Relaxed structures: BiCrBr6

In BiCrBr6, every Br atom was replaced by Cl or I. Each began in the structure of BiCrBr6, and the atoms and the lattice relaxed within its symmetry.

BiCrBr6 (C2), spin-polarized, relaxed in rVV10:
{"group": "C2", "cell": {"a": 6.864, "b": 11.926, "c": 6.561, "beta": 110.32}, "sites": [["Bi", "2a", 0, 0.0009, 0], ["Br", "4c", 0.221, 0.3274, 0.7595], ["Br", "4c", 0.224, 0.4841, 0.2501], ["Br", "4c", 0.2358, 0.1869, 0.2544], ["Cr", "2a", 0, 0.3329, 0]]}

BiCrCl6 (C2), spin-polarized, relaxed in rVV10:
{"group": "C2", "cell": {"a": 6.563, "b": 11.42, "c": 6.15, "beta": 111.1}, "sites": [["Bi", "2a", 0, 0.0013, 0], ["Cl", "4c", 0.2167, 0.3292, 0.7635], ["Cl", "4c", 0.2247, 0.4804, 0.248], ["Cl", "4c", 0.2298, 0.1887, 0.2522], ["Cr", "2a", 0, 0.3326, 0]]}

BiCrI6 (C2), spin-polarized, relaxed in rVV10:
{"group": "C2", "cell": {"a": 7.341, "b": 12.744, "c": 7.129, "beta": 109.76}, "sites": [["Bi", "2a", 0, 0.0005, 0], ["Cr", "2a", 0, 0.3331, 0], ["I", "4c", 0.2251, 0.4868, 0.2513], ["I", "4c", 0.2253, 0.3269, 0.7576], ["I", "4c", 0.2396, 0.1848, 0.2551]]}

BiCrCl6 (C2), held on the lattice of BiCrBr6, spin-polarized, relaxed in r2SCAN+rVV10:
{"group": "C2", "cell": {"a": 6.8, "b": 11.819, "c": 6.589, "beta": 109.93}, "sites": [["Bi", "2a", 0, 0.9999, 0], ["Cl", "4c", 0.2039, 0.1875, 0.2235], ["Cl", "4c", 0.2133, 0.3399, 0.7799], ["Cl", "4c", 0.2262, 0.4716, 0.2233], ["Cr", "2a", 0, 0.3327, 0]]}

BiCrCl6 (C2), held on the lattice of BiCrBr6, spin-polarized, relaxed in rVV10:
{"group": "C2", "cell": {"a": 6.864, "b": 11.926, "c": 6.561, "beta": 110.32}, "sites": [["Bi", "2a", 0, 0, 0], ["Cl", "4c", 0.2063, 0.1882, 0.2286], ["Cl", "4c", 0.2111, 0.3391, 0.7759], ["Cl", "4c", 0.2267, 0.4717, 0.228], ["Cr", "2a", 0, 0.3326, 0]]}
